Relaxed structures: MnFeSe2

A uniaxial stress strained MnFeSe2 along [001]. Positive strain is tensile. The atoms and the rest of the lattice relaxed, so that the only stress is the imposed one.

MnFeSe2 (P-4m2), spin-polarized, relaxed in r2SCAN+D3(BJ) (VASP):
{"group": "P-4m2", "cell": {"a": 3.55, "c": 5.856}, "sites": [["Fe", "1b", 0.5, 0.5, 0], ["Mn", "1a", 0, 0, 0], ["Se", "2g", 0, 0.5, 0.275]]}

MnFeSe2 (P-4m2), -1.5% uniaxial strain along [001], spin-polarized, relaxed in r2SCAN+D3(BJ) (VASP):
{"group": "P-4m2", "cell": {"a": 3.556, "c": 5.767}, "sites": [["Fe", "1b", 0.5, 0.5, 0], ["Mn", "1a", 0, 0, 0], ["Se", "2g", 0, 0.5, 0.2782]]}

MnFeSe2 (P-4m2), -1.5% uniaxial strain along [001], spin-polarized, relaxed in rev-vdW-DF2 (VASP):
{"group": "P-4m2", "cell": {"a": 3.55, "c": 5.681}, "sites": [["Fe", "1b", 0.5, 0.5, 0], ["Mn", "1a", 0, 0, 0], ["Se", "2g", 0, 0.5, 0.2761]]}

MnFeSe2 (P-4m2), +1.5% uniaxial strain along [001], spin-polarized, relaxed in r2SCAN+D3(BJ) (VASP):
{"group": "P-4m2", "cell": {"a": 3.546, "c": 5.942}, "sites": [["Fe", "1b", 0.5, 0.5, 0], ["Mn", "1a", 0, 0, 0], ["Se", "2g", 0, 0.5, 0.2719]]}

MnFeSe2 (P-4m2), +1.5% uniaxial strain along [001], spin-polarized, relaxed in rev-vdW-DF2 (VASP):
{"group": "P-4m2", "cell": {"a": 3.537, "c": 5.854}, "sites": [["Fe", "1b", 0.5, 0.5, 0], ["Mn", "1a", 0, 0, 0], ["Se", "2g", 0, 0.5, 0.2715]]}

MnFeSe2 (P-4m2), +3% uniaxial strain along [001], spin-polarized, relaxed in r2SCAN+D3(BJ) (VASP):
{"group": "P-4m2", "cell": {"a": 3.543, "c": 6.03}, "sites": [["Fe", "1b", 0.5, 0.5, 0], ["Mn", "1a", 0, 0, 0], ["Se", "2g", 0, 0.5, 0.2687]]}

MnFeSe2 (P-4m2), +3% uniaxial strain along [001], spin-polarized, relaxed in rev-vdW-DF2 (VASP):
{"group": "P-4m2", "cell": {"a": 3.532, "c": 5.941}, "sites": [["Fe", "1b", 0.5, 0.5, 0], ["Mn", "1a", 0, 0, 0], ["Se", "2g", 0, 0.5, 0.2689]]}

MnFeSe2 (P-4m2), +3% uniaxial strain along [001], other dimensions held, spin-polarized, relaxed in r2SCAN+D3(BJ) (VASP):
{"group": "P-4m2", "cell": {"a": 3.55, "c": 6.03}, "sites": [["Fe", "1b", 0.5, 0.5, 0], ["Mn", "1a", 0, 0, 0], ["Se", "2g", 0, 0.5, 0.2683]]}

MnFeSe2 (P-4m2), +3% uniaxial strain along [001], other dimensions held, spin-polarized, relaxed in rev-vdW-DF2 (VASP):
{"group": "P-4m2", "cell": {"a": 3.543, "c": 5.941}, "sites": [["Fe", "1b", 0.5, 0.5, 0], ["Mn", "1a", 0, 0, 0], ["Se", "2g", 0, 0.5, 0.2676]]}
